Tetragonal Nb5Pd4Au from first principles

The starting structure is a calculated one from the Alexandria database (agm006129785).

Our DFT code relaxed the cell in r2SCAN, with our DFT code's soft PAW datasets, plane waves to 500 eV, Gaussian smearing of 0.1 eV. That geometry also served for the hybrid HSE06 (our DFT code). A copy was also relaxed with PBEsol (our DFT code) and the machine-learned potential PET-OMAD-S.

Computing times, on virtual CPUs of a shared AMD EPYC server
Method | k-points | One run
r2SCAN (our DFT code) | 11×11×2 | 82 s on 1 CPU
r2SCAN (VASP) | 11×11×2 | not given
PBEsol (our DFT code) | 11×11×2 | 55 s on 1 CPU
r2SCAN+D3(BJ) (our DFT code) | 11×11×2 | 54 s on 2 CPUs
HSE06 (our DFT code) | 10×10×2 | 54 s on 6 CPUs
PET-OMAD-S | n/a | under 1 s on 1 CPU
One run is the wall time to compute the 10-atom cell from scratch, at fixed geometry with those k-points, plus any analysis of its bands, orbitals and charges, which differs between methods.

HSE06 tends to make a metal's bands too wide and its moments too large, so a GGA is often nearer to measurement. The density of states is a broadened average over interpolated bands, and can be 20% or more from the value at the Fermi level itself.

data_Nb5Pd4Au
_symmetry_space_group_name_H-M 'P4/mmm'
_symmetry_Int_Tables_number 123
_cell_length_a 2.811
_cell_length_b 2.811
_cell_length_c 20.689
_cell_angle_alpha 90
_cell_angle_beta 90
_cell_angle_gamma 90
loop_
_atom_site_label
_atom_site_fract_x
_atom_site_fract_y
_atom_site_fract_z
Nb1 0 0 0
Nb2 0 0 0.1977
Nb3 0 0 0.3949
Pd1 0.5 0.5 0.099
Pd2 0.5 0.5 0.2967
Au1 0.5 0.5 0.5

At 0 K, PBEsol finds no imaginary vibration at the zone centre.

Property | r2SCAN | HSE06 | PBEsol | PET-OMAD-S
Formation energy (eV/atom) | −0.269 | n/a | −0.296 | −0.293
Volume per atom (Å³) | 16.35 | n/a | 15.98 | 15.94
Bulk modulus (GPa) | n/a | n/a | 211 | 185
Density of states at E_F (states/eV per atom) | 0.76 | 0.63 | 0.79 | n/a
Highest phonon at Γ (cm⁻¹) | n/a | n/a | 213 | 210

It has no band gap in r2SCAN, and the states at the Fermi level are mainly Nb d. It has none in HSE06 either.